Relaxed structures from a DFT study of Zr on Al's site in AlN (P63mc)

They can include metastable forms and reference structures, such as a clean host or a free molecule. Learned potentials proposed many of the starting structures, and made any amorphous part.

A periodic cell (Al31N32Zr, charge -3, net moment 2 μB), relaxed in DD-RSH-CAM:
64
Lattice="7.7677 2.6908 -4.9791 -1.5535 8.0724 -4.9791 7.7677 2.6908 4.9791" pbc="T T T"
N 4.632 9.856 -7.987
N 7.8 9.711 -7.867
Al 3.055 8.984 -7.413
Al 6.191 8.953 -7.415
N 7.716 6.475 -5.639
N 4.628 6.296 -5.532
N 9.392 8.928 -5.51
N 3.077 8.98 -5.503
N 6.149 8.986 -5.54
N 10.945 11.619 -5.51
Al 7.782 9.819 -5.071
Zr 8.042 4.325 -4.973
Al 4.623 4.489 -4.962
Al 6.191 7.205 -4.962
Al 9.313 7.095 -4.923
Al 3.069 7.196 -4.933
Al -0.029 7.297 -4.855
Al 4.622 9.865 -4.938
Al 10.889 9.857 -4.922
Al 12.493 12.603 -4.922
N 7.764 9.804 -3.193
N 1.57 4.456 -3.061
N 4.643 4.486 -3.061
N 6.203 7.189 -3.061
N 12.395 7.223 -3.076
N 4.694 9.866 -3.061
N 13.924 9.871 -3.076
N 3.121 7.167 -3.033
N 9.315 7.205 -3.009
N 10.852 9.879 -3.021
N 11.025 4.533 -2.888
Al 9.337 3.578 -2.66
N 7.678 4.536 -2.743
Al 3.104 3.553 -2.478
Al 4.674 6.27 -2.464
Al 6.242 8.988 -2.478
Al 6.176 3.578 -2.42
Al 1.595 6.215 -2.405
Al 7.757 6.316 -2.42
Al 10.877 6.306 -2.436
Al 3.182 8.964 -2.405
Al 9.282 9.006 -2.434
Al 12.402 8.984 -2.449
N 1.781 0.764 -1.031
N 13.785 6.223 -0.659
N 3.134 3.582 -0.591
N 9.352 3.569 -0.564
N 4.669 6.273 -0.569
N 10.827 6.325 -0.561
N 6.231 8.947 -0.591
N 6.16 3.57 -0.528
N 7.756 6.333 -0.528
N 9.297 8.989 -0.524
Al 7.76 4.488 -0.118
Al 10.922 4.494 -0.092
Al 4.634 4.486 0.023
Al 6.199 7.197 0.023
Al 9.302 7.208 0.041
Al 2.986 1.757 0.125
N 7.722 4.511 1.833
N 10.926 4.518 1.786
Al 9.342 3.575 2.191
Al 6.174 3.597 2.473
Al 7.739 6.307 2.473

A periodic cell (Al31N32Zr, charge -3), relaxed in DD-RSH-CAM:
64
Lattice="7.7677 2.6908 -4.9791 -1.5535 8.0724 -4.9791 7.7677 2.6908 4.9791" pbc="T T T"
N 4.633 9.857 -7.976
N 7.807 9.739 -7.866
Al 3.054 8.987 -7.399
Al 6.197 8.967 -7.412
N 7.74 6.492 -5.609
N 4.642 6.288 -5.522
N 9.397 8.933 -5.511
N 3.081 8.98 -5.491
N 6.151 8.98 -5.542
N 10.944 11.612 -5.511
Zr 8.059 4.315 -5.248
Al 7.78 9.82 -5.08
Al 4.623 4.482 -4.935
Al 9.32 7.125 -4.895
Al 3.076 7.192 -4.93
Al 6.197 7.208 -4.936
Al -0.038 7.3 -4.859
Al 4.625 9.865 -4.934
Al 10.888 9.858 -4.91
Al 12.471 12.582 -4.894
N 7.765 9.771 -3.208
N 1.573 4.466 -3.057
N 12.39 7.213 -3.062
N 4.686 9.858 -3.057
N 13.93 9.88 -3.062
N 4.637 4.491 -3.042
N 3.125 7.165 -3.032
N 6.196 7.192 -3.042
N 9.315 7.203 -2.998
N 10.853 9.878 -3.008
N 11.004 4.514 -2.887
Al 9.265 3.62 -2.812
N 7.656 4.549 -2.737
Al -0.017 3.638 -2.497
Al 3.102 3.553 -2.472
Al 6.241 8.99 -2.472
Al 6.183 3.584 -2.426
Al 1.597 6.231 -2.406
Al 4.673 6.271 -2.449
Al 7.754 6.307 -2.425
Al 10.867 6.294 -2.433
Al 3.169 8.954 -2.407
Al 9.279 9.005 -2.42
Al 12.406 8.982 -2.439
N 1.879 0.708 -1.114
N 3.115 3.579 -0.582
N 13.781 6.194 -0.63
N 10.833 6.327 -0.563
N 6.224 8.965 -0.582
N 6.153 3.569 -0.515
N 9.335 3.579 -0.485
N 4.669 6.272 -0.549
N 7.753 6.34 -0.515
N 9.297 8.985 -0.512
Al 7.75 4.494 -0.103
Al 10.92 4.496 -0.101
Al 4.628 4.479 0.033
Al 6.202 7.205 0.033
Al 9.304 7.206 0.045
Al 2.981 1.762 0.12
N 10.955 4.534 1.772
N 7.716 4.514 1.894
Al 9.375 3.556 2.11
Al 6.161 3.576 2.482

A periodic cell (Al31N32Zr, charge -2, net moment 1 μB), relaxed in DD-RSH-CAM:
64
Lattice="7.7677 2.6908 -4.9791 -1.5535 8.0724 -4.9791 7.7677 2.6908 4.9791" pbc="T T T"
N 7.775 9.849 -8.023
N 4.669 9.853 -8.041
Al 3.121 8.965 -7.449
Al 6.221 8.959 -7.446
N 7.728 6.661 -5.591
N 3.165 8.968 -5.555
N 6.187 9.041 -5.557
N 9.361 9.013 -5.551
N 10.871 11.609 -5.564
N 4.661 6.274 -5.532
Zr 7.829 4.521 -5.399
Al 3.1 7.173 -4.973
Al 4.662 9.903 -4.967
Al 7.774 9.872 -4.974
Al 12.394 12.524 -4.951
Al 0.054 7.099 -4.939
Al 9.323 7.231 -4.944
Al 6.171 7.268 -4.933
Al 10.89 9.862 -4.945
N 1.563 4.52 -3.109
N 3.101 7.177 -3.077
N 9.318 7.193 -3.053
N 12.4 7.186 -3.084
N 4.65 9.852 -3.082
N 7.777 9.869 -3.091
N 13.984 9.866 -3.083
N 4.607 4.474 -3.04
N 7.755 4.492 -2.984
N 10.889 4.482 -3.048
N 6.184 7.204 -3.038
N 10.895 9.858 -3.045
Al 0.057 3.59 -2.451
Al 6.208 3.597 -2.505
Al 9.298 3.599 -2.495
Al 1.561 6.275 -2.464
Al 4.646 6.271 -2.476
Al 7.756 6.272 -2.499
Al 10.862 6.28 -2.48
Al 3.114 8.959 -2.47
Al 6.221 9.01 -2.465
Al 9.32 8.982 -2.468
Al 12.464 8.956 -2.455
Al 3.021 3.533 -2.438
N 1.865 0.678 -0.625
N 6.18 3.597 -0.596
N 9.328 3.584 -0.586
N 13.71 6.13 -0.627
N 4.659 6.279 -0.579
N 7.748 6.286 -0.585
N 10.823 6.258 -0.594
N 9.357 8.909 -0.584
N 6.218 8.973 -0.565
N 3.104 3.587 -0.538
Al 3.159 1.771 0.031
Al 4.654 4.492 0.011
Al 7.751 4.477 -0.011
Al 10.886 4.471 -0.015
Al 9.308 7.147 0.001
Al 12.356 7.148 0.041
Al 6.211 7.172 0.014
N 7.713 4.445 1.871
N 10.93 4.473 1.856
Al 6.162 3.568 2.503
Al 9.364 3.636 2.51

A periodic cell (Al31N32Zr, atomic moments summing to 0.6 μB), relaxed in r2SCAN:
64
Lattice="7.7677 2.6908 -4.9791 -1.5535 8.0724 -4.9791 7.7677 2.6908 4.9791" pbc="T T T"
N 4.651 9.872 -8.042
N 7.779 9.865 -8.038
Al 6.211 8.988 -7.458
Al 3.11 8.969 -7.448
N 7.771 6.499 -5.625
N 3.158 8.969 -5.557
N 6.209 9.009 -5.567
N 9.347 8.996 -5.56
N 10.862 11.632 -5.559
N 4.675 6.277 -5.55
Zr 7.744 4.424 -5.181
Al 0.047 7.15 -4.955
Al 3.114 7.178 -4.973
Al 6.208 7.232 -4.957
Al 9.329 7.224 -4.957
Al 4.676 9.877 -4.966
Al 7.777 9.859 -4.978
Al 10.876 9.869 -4.956
Al 12.387 12.522 -4.955
N 1.568 4.497 -3.083
N 4.654 4.489 -3.053
N 10.875 4.481 -3.053
N 3.109 7.178 -3.079
N 6.212 7.186 -3.058
N 9.309 7.173 -3.064
N 12.395 7.19 -3.085
N 4.656 9.848 -3.08
N 7.773 9.841 -3.088
N 10.872 9.868 -3.057
N 13.953 9.891 -3.088
N 7.757 4.472 -2.969
Al 3.102 3.587 -2.474
Al -0.01 3.665 -2.509
Al 1.568 6.282 -2.473
Al 4.659 6.287 -2.481
Al 7.757 6.27 -2.467
Al 10.857 6.277 -2.475
Al 3.107 8.959 -2.472
Al 6.217 8.982 -2.474
Al 9.324 8.961 -2.471
Al 12.428 8.973 -2.473
Al 6.209 3.586 -2.442
Al 9.311 3.583 -2.448
N 1.781 0.807 -0.648
N 3.096 3.587 -0.573
N 13.75 6.18 -0.645
N 4.655 6.291 -0.585
N 7.748 6.294 -0.551
N 10.826 6.271 -0.584
N 9.345 8.942 -0.579
N 6.217 9.003 -0.572
N 6.197 3.602 -0.536
N 9.322 3.59 -0.54
Al 3.185 1.794 0.029
Al 4.641 4.505 0.007
Al 7.763 4.494 0.031
Al 10.881 4.486 0.003
Al 6.197 7.196 0.004
Al 9.308 7.17 0.01
Al 12.341 7.179 0.029
N 10.898 4.498 1.891
N 7.767 4.494 2.008
Al 9.383 3.548 2.458
Al 6.148 3.557 2.453
